Relaxed structures: Ca6CN2Te

In Ca6CN2Te, every N atom was replaced by P or As. Each began in the structure of Ca6CN2Te, and the atoms and the lattice relaxed within its symmetry.

Ca6CN2Te (P4/mmm), unstable to distortion according to a learned potential, relaxed in PBEsol (VASP):
{"group": "P4/mmm", "cell": {"a": 4.667, "c": 9.374}, "sites": [["C", "1a", 0, 0, 0], ["Ca", "1c", 0.5, 0.5, 0], ["Ca", "1d", 0.5, 0.5, 0.5], ["Ca", "4i", 0, 0.5, 0.2166], ["N", "2h", 0.5, 0.5, 0.2503], ["Te", "1b", 0, 0, 0.5]]}
